Relaxed structures: Ta2Ga2O2BrCl7

In Ta2Ga2O2BrCl7, every Ga atom was replaced by Al or In. Each began in the structure of Ta2Ga2O2BrCl7, and the atoms and the lattice relaxed within its symmetry.

Ta2Ga2O2BrCl7 (P1), relaxed in r2SCAN+rVV10 (VASP):
14
Lattice="-6.2052 1.9282 0.1759 -0.0008 7.7111 -0.0126 1.9419 -3.8448 -6.8354" pbc="T T T"
Ga -4.142 -1.673 -6.47
Ga -4.185 2.168 -6.543
Cl -0.194 -1.527 -5.537
Cl -0.199 2.37 -5.533
Br -3.069 0.405 -4.534
Cl -3.197 4.263 -4.494
O 0.946 0.386 -3.467
O 0.956 4.247 -3.457
Ta 0.863 -1.603 -3.392
Ta 0.914 2.252 -3.422
Cl -1.099 2.347 -2.213
Cl -1.147 6.187 -2.236
Cl -4.054 4.276 -1.213
Cl -4.094 8.14 -1.201

Ta2Al2O2BrCl7 (P1), relaxed in rev-vdW-DF2 (VASP):
14
Lattice="-6.0722 1.931 0.1716 0.0026 7.7324 0.0202 1.8891 -3.8836 -6.8213" pbc="T T T"
Cl -0.058 -1.238 -5.643
Cl -0.069 2.504 -5.647
Br -2.941 0.708 -4.557
Cl -3.09 4.466 -4.591
O 0.91 4.502 -3.465
Ta 0.933 -1.3 -3.392
Ta 0.943 2.568 -3.407
O 0.867 0.636 -3.336
Cl -1.1 2.652 -2.021
Cl -1.112 6.369 -1.996
Cl -4.084 4.549 -1.037
Cl -4.117 8.29 -0.968
Al -0.007 1.918 -0.039
Al -0.01 7.1 0.01

Ta2In2O2BrCl7 (P1), relaxed in rev-vdW-DF2 (VASP):
14
Lattice="-6.1918 1.9417 0.2772 -0.0003 7.7657 -0.0025 2.0387 -3.8812 -7.1682" pbc="T T T"
In 2.03 -3.539 -7.151
In 2.006 0.376 -7.165
Cl -0.168 -1.575 -5.686
Cl -0.167 2.354 -5.662
Br -2.993 0.397 -4.599
Cl -3.112 4.264 -4.52
Ta 0.982 -1.624 -3.574
O 0.999 0.369 -3.589
Ta -5.166 4.202 -3.296
O -5.174 6.196 -3.3
Cl -1.071 6.203 -2.378
Cl -1.031 2.339 -2.338
Cl -3.975 4.268 -1.215
Cl -4.002 8.162 -1.224

Ta2Al2O2BrCl7 (P1), held on the lattice of Ta2Ga2O2BrCl7, relaxed in r2SCAN+rVV10 (VASP):
14
Lattice="-6.2054 1.9288 0.1758 -0.002 7.7097 -0.0141 1.9427 -3.8432 -6.8355" pbc="T T T"
Cl 0.005 -1.227 -5.672
Cl -0.022 2.527 -5.696
Br -3.038 0.713 -4.57
Cl -3.207 4.482 -4.635
O 0.932 4.503 -3.484
Ta 0.967 -1.281 -3.401
O 0.897 0.649 -3.37
Ta 0.963 2.575 -3.434
Cl -1.076 2.643 -2.029
Cl -1.09 6.373 -2.031
Cl -4.225 4.538 -1.04
Cl -4.258 8.299 -0.985
Al -0.005 1.912 -0.051
Al -0.022 7.078 -0.019

Ta2Al2O2BrCl7 (P1), held on the lattice of Ta2Ga2O2BrCl7, relaxed in rev-vdW-DF2 (VASP):
14
Lattice="-6.2258 1.9369 0.1687 -0.0013 7.744 -0.0088 1.9392 -3.8648 -6.8509" pbc="T T T"
Cl -0.02 -1.236 -5.668
Cl -0.045 2.534 -5.689
Br -3.055 0.721 -4.576
Cl -3.223 4.49 -4.634
O 0.938 4.521 -3.492
Ta 0.962 -1.288 -3.407
O 0.892 0.65 -3.371
Ta 0.963 2.585 -3.44
Cl -1.082 2.661 -2.046
Cl -1.098 6.392 -2.045
Cl -4.225 4.557 -1.062
Cl -4.26 8.332 -1.005
Al -0.004 1.922 -0.047
Al -0.021 7.109 -0.015
